Relaxed structures: Ga5N2P2Sb

Films of Ga5N2P2Sb with (11-20) faces were cut to different thicknesses. Each has the bulk's composition, and bare surfaces. Indices refer to the conventional cell of the ordered crystal (R3m). The in-plane lattice was held at the bulk's, and all atoms relaxed.

The (11-20) surface of Ga5N2P2Sb (R3m), 3.6 Å film, relaxed in r2SCAN:
20
Lattice="15.5956 -0.0355 0 -0.8497 6.3009 0 0 0 14.8194" pbc="T T F"
Sb 10.904 4.854 5.806
P 4.529 6.282 6.147
P 1.717 3.458 6.213
Ga 2.504 5.506 7.033
N 14.583 1.072 7.135
N 8.018 2.354 7.137
Ga 8.702 4.112 7.134
Ga 12.777 0.557 7.223
Ga -0.328 2.856 7.18
Ga 6.214 1.861 7.259
Ga 12.352 3.707 7.597
Ga 5.789 5.012 7.561
Ga -0.753 6.006 7.639
Ga 9.127 0.962 7.685
N 14.158 4.222 7.684
N 7.593 5.504 7.682
Ga 2.928 2.356 7.787
P 2.141 0.307 8.607
P 4.954 3.132 8.673
Sb 11.328 1.704 9.013

The (11-20) surface of Ga5N2P2Sb (R3m), 3.6 Å film, relaxed in PBEsol:
20
Lattice="15.7164 -0.0008 0 -0.8424 6.2467 0 0 0 14.8194" pbc="T T F"
Sb 10.987 4.851 5.817
P 4.57 6.233 6.139
P 1.729 3.443 6.2
N 14.699 1.092 7.127
N 8.077 2.343 7.129
Ga 8.784 4.09 7.147
Ga 2.542 5.471 7.051
Ga 12.888 0.585 7.235
Ga -0.313 2.831 7.184
Ga 6.268 1.853 7.261
Ga 12.466 3.708 7.584
Ga 5.847 4.977 7.558
Ga -0.734 5.954 7.635
Ga 9.205 0.967 7.672
N 14.278 4.215 7.692
N 7.655 5.467 7.691
Ga 2.963 2.348 7.768
P 2.15 0.32 8.62
P 4.992 3.109 8.68
Sb 11.408 1.727 9.002

The (11-20) surface of Ga5N2P2Sb (R3m), 5.5 Å film, relaxed in r2SCAN:
30
Lattice="15.5956 -0.0355 0 -0.8497 6.3009 0 0 0 16.6388" pbc="T T F"
Sb 11.105 4.519 5.864
P 1.715 3.4 6.171
P 4.821 5.942 6.171
Ga 12.899 0.552 6.532
Ga 6.224 1.805 6.747
Ga 2.563 5.501 6.686
N 14.671 1.094 6.809
N 8.007 2.351 6.81
Ga 15.137 2.934 6.942
Ga 8.573 4.169 6.913
Ga 15.404 0.022 8.319
P 2.191 0.365 8.319
Ga 8.768 1.283 8.319
Sb 11.351 1.611 8.319
Ga 2.566 2.685 8.319
P 4.92 2.976 8.319
Ga 12.233 4.067 8.319
N 14.24 4.175 8.319
Ga 5.696 5.205 8.319
N 7.693 5.402 8.319
Ga 15.137 2.934 9.696
Ga 8.573 4.169 9.725
N 14.671 1.094 9.83
N 8.007 2.351 9.829
Ga 6.224 1.805 9.892
Ga 2.563 5.501 9.952
Ga 12.899 0.552 10.107
P 1.715 3.4 10.468
P 4.821 5.942 10.468
Sb 11.105 4.519 10.775

The (11-20) surface of Ga5N2P2Sb (R3m), 5.5 Å film, relaxed in PBEsol:
30
Lattice="15.7164 -0.0008 0 -0.8424 6.2467 0 0 0 16.6388" pbc="T T F"
Sb 11.201 4.493 5.898
P 1.739 3.367 6.165
P 4.871 5.874 6.169
Ga 13.001 0.597 6.545
Ga 2.606 5.458 6.704
N 14.787 1.123 6.805
Ga 6.27 1.789 6.756
N 8.065 2.324 6.8
Ga 15.275 2.957 6.947
Ga 8.65 4.133 6.926
Ga 15.524 0.059 8.319
P 2.204 0.374 8.319
Ga 8.822 1.266 8.319
Sb 11.422 1.662 8.319
Ga 2.586 2.691 8.319
P 4.954 2.961 8.319
Ga 12.361 4.121 8.319
N 14.369 4.199 8.319
Ga 5.752 5.182 8.319
N 7.759 5.382 8.319
Ga 15.275 2.957 9.692
Ga 8.65 4.133 9.713
N 14.787 1.123 9.833
N 8.065 2.324 9.838
Ga 6.27 1.789 9.883
Ga 2.606 5.458 9.935
Ga 13.001 0.597 10.094
P 1.739 3.367 10.474
P 4.871 5.874 10.47
Sb 11.201 4.493 10.741

The (11-20) surface of Ga5N2P2Sb (R3m), 7.3 Å film, relaxed in r2SCAN:
40
Lattice="15.5956 -0.0355 0 -0.8497 6.3009 0 0 0 18.4581" pbc="T T F"
Sb 11.046 4.554 5.659
P 1.735 3.364 6.146
P 4.789 5.975 6.087
Ga 12.886 0.466 6.603
Ga 2.562 5.459 6.723
Ga 6.278 1.764 6.85
N 14.617 1.097 7.01
N 8.048 2.349 7.04
Ga -0.378 2.948 7.114
Ga 8.653 4.174 7.078
Ga 12.315 3.99 7.983
Ga 5.697 5.172 8.141
Ga 2.7 2.599 8.167
P 2.174 0.328 8.306
N 14.268 4.156 8.288
N 7.662 5.39 8.31
Ga 14.554 6.239 8.312
Ga 8.795 1.217 8.398
Sb 11.41 1.601 8.355
P 5.024 2.946 8.356
N 8.087 2.24 10.149
Ga 14.979 3.089 10.146
Ga 8.37 4.367 10.06
Sb 10.985 4.751 10.103
P 4.599 6.097 10.103
N 14.693 1.005 10.17
P 1.749 3.478 10.153
Ga 6.122 2.021 10.317
Ga 2.275 5.749 10.292
Ga 12.739 0.839 10.476
Ga -0.803 6.099 11.344
Ga 9.078 1.024 11.381
N 14.192 4.247 11.448
N 7.623 5.499 11.418
Ga 5.853 4.914 11.608
Ga 2.986 2.308 11.735
Ga 12.461 3.617 11.856
P 2.159 0.214 12.312
P 5.214 2.825 12.371
Sb 11.47 1.404 12.799

The (11-20) surface of Ga5N2P2Sb (R3m), 7.3 Å film, relaxed in PBEsol:
40
Lattice="15.7164 -0.0008 0 -0.8424 6.2467 0 0 0 18.4581" pbc="T T F"
Sb 11.146 4.53 5.693
P 1.763 3.334 6.14
P 4.83 5.919 6.08
Ga 12.983 0.509 6.628
Ga 2.599 5.421 6.743
Ga 6.327 1.75 6.867
N 14.727 1.126 7.014
N 8.111 2.325 7.04
Ga -0.353 2.931 7.12
Ga 8.745 4.141 7.101
Ga 12.446 4.003 7.983
Ga 5.753 5.143 8.134
Ga 2.731 2.6 8.172
P 2.181 0.339 8.311
N 14.398 4.161 8.301
N 7.725 5.36 8.31
Ga 14.674 6.235 8.337
Ga 8.845 1.201 8.411
Sb 11.482 1.625 8.389
P 5.065 2.929 8.37
Ga 8.424 4.324 10.048
N 8.146 2.237 10.148
Ga 15.095 3.112 10.122
P 1.759 3.462 10.147
Sb 11.061 4.749 10.07
P 4.644 6.053 10.088
N 14.819 1.038 10.158
Ga 6.175 2.02 10.324
Ga 2.31 5.723 10.286
Ga 12.867 0.879 10.475
Ga -0.775 6.054 11.338
Ga 9.166 1.017 11.357
N 14.306 4.25 11.444
N 7.69 5.449 11.418
Ga 5.906 4.873 11.591
Ga 3.02 2.298 11.715
Ga 12.562 3.633 11.83
P 2.184 0.211 12.318
P 5.251 2.795 12.378
Sb 11.567 1.407 12.765
